Relaxed structures: ZrOsGe

In ZrOsGe, every Ge atom was replaced by Si, Ga or Sn. Each began in the structure of ZrOsGe, and the atoms and the lattice relaxed within its symmetry.

ZrOsGe (P-62m), relaxed in r2SCAN (our DFT code):
{"group": "P-62m", "cell": {"a": 6.731, "c": 3.811}, "sites": [["Ge", "1a", 0, 0, 0], ["Ge", "2d", "1/3", "2/3", 0.5], ["Os", "3g", 0, 0.7556, 0.5], ["Zr", "3f", 0, 0.4176, 0]]}

ZrOsGe (P-62m), relaxed in PBEsol (our DFT code):
{"group": "P-62m", "cell": {"a": 6.696, "c": 3.785}, "sites": [["Ge", "1a", 0, 0, 0], ["Ge", "2d", "1/3", "2/3", 0.5], ["Os", "3g", 0, 0.7555, 0.5], ["Zr", "3f", 0, 0.4168, 0]]}

ZrOsGe (P-62m), relaxed in BEEF-vdW (VASP):
{"group": "P-62m", "cell": {"a": 6.78, "c": 3.819}, "sites": [["Ge", "1a", 0, 0, 0], ["Ge", "2d", "1/3", "2/3", 0.5], ["Os", "3g", 0, 0.7548, 0.5], ["Zr", "3f", 0, 0.4165, 0]]}

ZrOsGe (P-62m), relaxed in HSE06 (our DFT code):
{"group": "P-62m", "cell": {"a": 6.718, "c": 3.787}, "sites": [["Ge", "1a", 0, 0, 0], ["Ge", "2d", "1/3", "2/3", 0.5], ["Os", "3g", 0, 0.7556, 0.5], ["Zr", "3f", 0, 0.4176, 0]]}

ZrOsSi (P-62m), unstable to distortion according to a learned potential, relaxed in PBEsol (our DFT code):
{"group": "P-62m", "cell": {"a": 6.622, "c": 3.715}, "sites": [["Os", "3g", 0, 0.755, 0.5], ["Si", "1a", 0, 0, 0], ["Si", "2d", "1/3", "2/3", 0.5], ["Zr", "3f", 0, 0.4161, 0]]}

ZrOsSi (P-62m), unstable to distortion according to a learned potential, relaxed in BEEF-vdW (VASP):
{"group": "P-62m", "cell": {"a": 6.69, "c": 3.74}, "sites": [["Os", "3g", 0, 0.7545, 0.5], ["Si", "1a", 0, 0, 0], ["Si", "2d", "1/3", "2/3", 0.5], ["Zr", "3f", 0, 0.4157, 0]]}

ZrOsSi (P-62m), unstable to distortion according to a learned potential, relaxed in HSE06 (our DFT code):
{"group": "P-62m", "cell": {"a": 6.638, "c": 3.717}, "sites": [["Os", "3g", 0, 0.7552, 0.5], ["Si", "1a", 0, 0, 0], ["Si", "2d", "1/3", "2/3", 0.5], ["Zr", "3f", 0, 0.4165, 0]]}

ZrOsGa (P-62m), relaxed in PBEsol (our DFT code):
{"group": "P-62m", "cell": {"a": 7.04, "c": 3.389}, "sites": [["Ga", "1a", 0, 0, 0], ["Ga", "2d", "1/3", "2/3", 0.5], ["Os", "3g", 0, 0.74, 0.5], ["Zr", "3f", 0, 0.4031, 0]]}

ZrOsGa (P-62m), relaxed in BEEF-vdW (VASP):
{"group": "P-62m", "cell": {"a": 7.137, "c": 3.426}, "sites": [["Ga", "1a", 0, 0, 0], ["Ga", "2d", "1/3", "2/3", 0.5], ["Os", "3g", 0, 0.7393, 0.5], ["Zr", "3f", 0, 0.4031, 0]]}

ZrOsGa (P-62m), relaxed in HSE06 (our DFT code):
{"group": "P-62m", "cell": {"a": 7.073, "c": 3.394}, "sites": [["Ga", "1a", 0, 0, 0], ["Ga", "2d", "1/3", "2/3", 0.5], ["Os", "3g", 0, 0.7409, 0.5], ["Zr", "3f", 0, 0.403, 0]]}

ZrOsSn (P-62m), unstable to distortion according to a learned potential, relaxed in PBEsol (our DFT code):
{"group": "P-62m", "cell": {"a": 6.776, "c": 4.285}, "sites": [["Os", "3g", 0, 0.7633, 0.5], ["Sn", "1a", 0, 0, 0], ["Sn", "2d", "1/3", "2/3", 0.5], ["Zr", "3f", 0, 0.4625, 0]]}

ZrOsSn (P-62m), unstable to distortion according to a learned potential, relaxed in BEEF-vdW (VASP):
{"group": "P-62m", "cell": {"a": 6.859, "c": 4.351}, "sites": [["Os", "3g", 0, 0.7626, 0.5], ["Sn", "1a", 0, 0, 0], ["Sn", "2d", "1/3", "2/3", 0.5], ["Zr", "3f", 0, 0.4656, 0]]}

ZrOsSn (P-62m), unstable to distortion according to a learned potential, relaxed in HSE06 (our DFT code):
{"group": "P-62m", "cell": {"a": 6.786, "c": 4.312}, "sites": [["Os", "3g", 0, 0.7629, 0.5], ["Sn", "1a", 0, 0, 0], ["Sn", "2d", "1/3", "2/3", 0.5], ["Zr", "3f", 0, 0.4688, 0]]}

ZrOsSi (P-62m), held on the lattice of ZrOsGe, relaxed in r2SCAN (our DFT code):
{"group": "P-62m", "cell": {"a": 6.731, "c": 3.81}, "sites": [["Os", "3g", 0, 0.7559, 0.5], ["Si", "1a", 0, 0, 0], ["Si", "2d", "1/3", "2/3", 0.5], ["Zr", "3f", 0, 0.4175, 0]]}

ZrOsSi (P-62m), held on the lattice of ZrOsGe, relaxed in PBEsol (our DFT code):
{"group": "P-62m", "cell": {"a": 6.696, "c": 3.785}, "sites": [["Os", "3g", 0, 0.756, 0.5], ["Si", "1a", 0, 0, 0], ["Si", "2d", "1/3", "2/3", 0.5], ["Zr", "3f", 0, 0.4169, 0]]}

ZrOsSi (P-62m), held on the lattice of ZrOsGe, relaxed in BEEF-vdW (VASP):
{"group": "P-62m", "cell": {"a": 6.78, "c": 3.82}, "sites": [["Os", "3g", 0, 0.7554, 0.5], ["Si", "1a", 0, 0, 0], ["Si", "2d", "1/3", "2/3", 0.5], ["Zr", "3f", 0, 0.4164, 0]]}

ZrOsSi (P-62m), held on the lattice of ZrOsGe, relaxed in HSE06 (our DFT code):
{"group": "P-62m", "cell": {"a": 6.718, "c": 3.787}, "sites": [["Os", "3g", 0, 0.7561, 0.5], ["Si", "1a", 0, 0, 0], ["Si", "2d", "1/3", "2/3", 0.5], ["Zr", "3f", 0, 0.4174, 0]]}
